Relaxed structures: MnFe2Al3

In MnFe2Al3, a fraction x of the Mn atoms was replaced by Re. Every composition used one cell of 12 atoms with 2 of these sites, and the atoms and the lattice relaxed.

MnFe2Al3 (P2/m), spin-polarized, relaxed in PBEsol (VASP) (doubtful: the cells may differ in a second way, such as a distortion that only some of them made, so their differences needn't come from the stated change):
{"group": "P2/m", "cell": {"a": 4.031, "b": 2.907, "c": 6.323, "beta": 106.06}, "sites": [["Al", "1e", 0.5, 0.5, 0], ["Al", "2n", 0.1859, 0.5, 0.3481], ["Fe", "2m", 0.3231, 0, 0.678], ["Mn", "1a", 0, 0, 0]]}

ReFe2Al3 (P2/m), spin-polarized, relaxed in PBEsol (VASP):
{"group": "P2/m", "cell": {"a": 4.199, "b": 2.856, "c": 6.583, "beta": 108.57}, "sites": [["Al", "1e", 0.5, 0.5, 0], ["Al", "2n", 0.1766, 0.5, 0.3534], ["Fe", "2m", 0.3364, 0, 0.6727], ["Re", "1a", 0, 0, 0]]}
